Relaxed structures: MnCo5Ga6

Films of MnCo5Ga6 with (001) faces were cut to different thicknesses. Each has the bulk's composition, and bare surfaces. Indices refer to the conventional cell of the ordered crystal (Immm). On the cubic axes of the simpler crystal in which Mn and Co aren't told apart, (001) is of the type {110}. The in-plane lattice was held at the bulk's, and all atoms relaxed.

MnCo5Ga6 (Immm), spin-polarized, relaxed in r2SCAN:
{"group": "Immm", "cell": {"a": 4.061, "b": 5.843, "c": 12.205}, "sites": [["Co", "2d", 0, 0.5, 0], ["Co", "4i", 0, 0, 0.3318], ["Co", "4j", 0, 0.5, 0.3438], ["Ga", "4h", 0, 0.2321, 0.5], ["Ga", "8l", 0, 0.2593, 0.1724], ["Mn", "2a", 0, 0, 0]]}

The (001) surface of MnCo5Ga6 (Immm), 6.0 Å film, spin-polarized, relaxed in r2SCAN (doubtful):
12
Lattice="5.8416 0 0 0 4.061 0 0 0 17.0418" pbc="T T F"
Ga 1.401 2.03 6.291
Ga 4.441 2.03 6.291
Co 0 0 6.461
Co 2.921 0 6.692
Ga 1.299 0 8.521
Ga 4.543 0 8.521
Co 0 2.03 8.521
Mn 2.921 2.03 8.521
Co 2.921 0 10.35
Co 0 0 10.581
Ga 1.401 2.03 10.751
Ga 4.441 2.03 10.751

The (001) surface of MnCo5Ga6 (Immm), 6.0 Å film, spin-polarized, relaxed in PBEsol:
12
Lattice="5.8195 0 0 0 3.9918 0 0 0 17.0418" pbc="T T F"
Ga 1.412 1.996 6.288
Ga 4.407 1.996 6.288
Co 0 0 6.577
Co 2.91 0 6.689
Ga 1.363 0 8.521
Ga 4.457 0 8.521
Co 0 1.996 8.521
Mn 2.91 1.996 8.521
Co 2.91 0 10.353
Co 0 0 10.465
Ga 1.412 1.996 10.753
Ga 4.407 1.996 10.753

The (001) surface of MnCo5Ga6 (Immm), 12.0 Å film, spin-polarized, relaxed in r2SCAN:
24
Lattice="5.8416 0 0 0 4.061 0 0 0 23.0458" pbc="T T F"
Ga 1.356 2.03 6.253
Ga 4.486 2.03 6.253
Co 0 0 6.457
Co 2.921 0 6.62
Mn 2.921 2.03 8.371
Ga 1.321 0 8.496
Ga 4.521 0 8.496
Co 0 2.03 8.57
Co 2.921 0 10.37
Co 0 0 10.579
Ga 1.419 2.03 10.562
Ga 4.422 2.03 10.562
Ga 1.502 0 12.484
Ga 4.34 0 12.484
Co 2.921 2.03 12.467
Co 0 2.03 12.676
Co 2.921 0 14.475
Ga 1.6 2.03 14.55
Ga 4.242 2.03 14.55
Mn 0 0 14.675
Co 0 2.03 16.426
Co 2.921 2.03 16.589
Ga 1.565 0 16.793
Ga 4.277 0 16.793

The (001) surface of MnCo5Ga6 (Immm), 12.0 Å film, spin-polarized, relaxed in PBEsol:
24
Lattice="5.8195 0 0 0 3.9918 0 0 0 23.0458" pbc="T T F"
Ga 1.373 1.996 6.222
Ga 4.446 1.996 6.222
Co 0 0 6.589
Co 2.91 0 6.68
Mn 2.91 1.996 8.36
Ga 1.372 0 8.529
Ga 4.447 0 8.529
Co 0 1.996 8.586
Co 2.91 0 10.469
Ga 1.441 1.996 10.534
Ga 4.378 1.996 10.534
Co 0 0 10.574
Ga 1.468 0 12.512
Ga 4.351 0 12.512
Co 2.91 1.996 12.472
Co 0 1.996 12.577
Co 2.91 0 14.46
Ga 1.538 1.996 14.517
Ga 4.282 1.996 14.517
Mn 0 0 14.686
Co 0 1.996 16.366
Co 2.91 1.996 16.457
Ga 1.537 0 16.824
Ga 4.283 0 16.824

The (001) surface of MnCo5Ga6 (Immm), 18.0 Å film, spin-polarized, relaxed in r2SCAN:
36
Lattice="5.8416 0 0 0 4.061 0 0 0 29.0497" pbc="T T F"
Ga 1.357 2.03 6.206
Ga 4.485 2.03 6.206
Co 0 0 6.415
Co 2.921 0 6.571
Mn 2.921 2.03 8.323
Ga 1.325 0 8.448
Ga 4.517 0 8.448
Co 0 2.03 8.524
Co 2.921 0 10.33
Co 0 0 10.522
Ga 1.426 2.03 10.52
Ga 4.416 2.03 10.52
Ga 1.518 0 12.427
Ga 4.323 0 12.427
Co 2.921 2.03 12.465
Co 0 2.03 12.621
Mn 0 0 14.525
Co 2.921 0 14.525
Ga 1.567 2.03 14.525
Ga 4.275 2.03 14.525
Co 0 2.03 16.429
Ga 1.518 0 16.622
Ga 4.323 0 16.622
Co 2.921 2.03 16.585
Co 0 0 18.528
Ga 1.426 2.03 18.53
Ga 4.416 2.03 18.53
Co 2.921 0 18.72
Co 0 2.03 20.525
Ga 1.325 0 20.602
Ga 4.517 0 20.602
Mn 2.921 2.03 20.727
Co 2.921 0 22.479
Co 0 0 22.635
Ga 1.357 2.03 22.844
Ga 4.485 2.03 22.844

The (001) surface of MnCo5Ga6 (Immm), 18.0 Å film, spin-polarized, relaxed in PBEsol:
36
Lattice="5.8195 0 0 0 3.9918 0 0 0 29.0497" pbc="T T F"
Ga 1.374 1.996 6.229
Ga 4.445 1.996 6.229
Co 0 0 6.594
Co 2.91 0 6.689
Mn 2.91 1.996 8.368
Ga 1.372 0 8.535
Ga 4.447 0 8.535
Co 0 1.996 8.591
Co 2.91 0 10.479
Ga 1.445 1.996 10.541
Ga 4.374 1.996 10.541
Co 0 0 10.573
Ga 1.481 0 12.512
Ga 4.339 0 12.512
Co 2.91 1.996 12.498
Co 0 1.996 12.55
Mn 0 0 14.525
Co 2.91 0 14.525
Ga 1.495 1.996 14.525
Ga 4.325 1.996 14.525
Ga 1.481 0 16.538
Ga 4.339 0 16.538
Co 0 1.996 16.499
Co 2.91 1.996 16.552
Co 0 0 18.477
Ga 1.445 1.996 18.509
Ga 4.374 1.996 18.509
Co 2.91 0 18.571
Ga 1.372 0 20.515
Ga 4.447 0 20.515
Co 0 1.996 20.458
Mn 2.91 1.996 20.682
Co 2.91 0 22.361
Co 0 0 22.456
Ga 1.374 1.996 22.821
Ga 4.445 1.996 22.821
